Relaxed structures: Co8Cu

In Co8Cu, every Co atom was replaced by Ru or Rh. Each began in the structure of Co8Cu, and the atoms and the lattice relaxed within its symmetry.

Co8Cu (I4/mmm), spin-polarized, relaxed in HSE06 (doubtful):
{"group": "I4/mmm", "cell": {"a": 7.955, "c": 3.388}, "sites": [["Co", "8h", 0.1659, 0.1659, 0.5], ["Co", "8i", 0, 0.3316, 0], ["Cu", "2a", 0, 0, 0]]}

Ru8Cu (I4/mmm), relaxed in HSE06:
{"group": "I4/mmm", "cell": {"a": 7.971, "c": 3.733}, "sites": [["Cu", "2a", 0, 0, 0], ["Ru", "8h", 0.1707, 0.1707, 0.5], ["Ru", "8i", 0, 0.3384, 0]]}

Rh8Cu (I4/mmm), relaxed in HSE06:
{"group": "I4/mmm", "cell": {"a": 8.0, "c": 3.777}, "sites": [["Cu", "2a", 0, 0, 0], ["Rh", "8h", 0.1709, 0.1709, 0.5], ["Rh", "8i", 0, 0.332, 0]]}

Rh8Cu (I4/mmm), held on the lattice of Co8Cu, relaxed in PBEsol:
{"group": "I4/mmm", "cell": {"a": 7.355, "c": 3.492}, "sites": [["Cu", "2a", 0, 0, 0], ["Rh", "8h", 0.1658, 0.1658, 0.5], ["Rh", "8i", 0, 0.3318, 0]]}

Rh8Cu (I4/mmm), held on the lattice of Co8Cu, relaxed in HSE06 (doubtful: it relaxed to a cell whose proportions differ from the given one's by over 8%):
{"group": "I4/mmm", "cell": {"a": 7.939, "c": 3.402}, "sites": [["Cu", "2a", 0, 0, 0], ["Rh", "8h", 0.1668, 0.1668, 0.5], ["Rh", "8i", 0, 0.3334, 0]]}
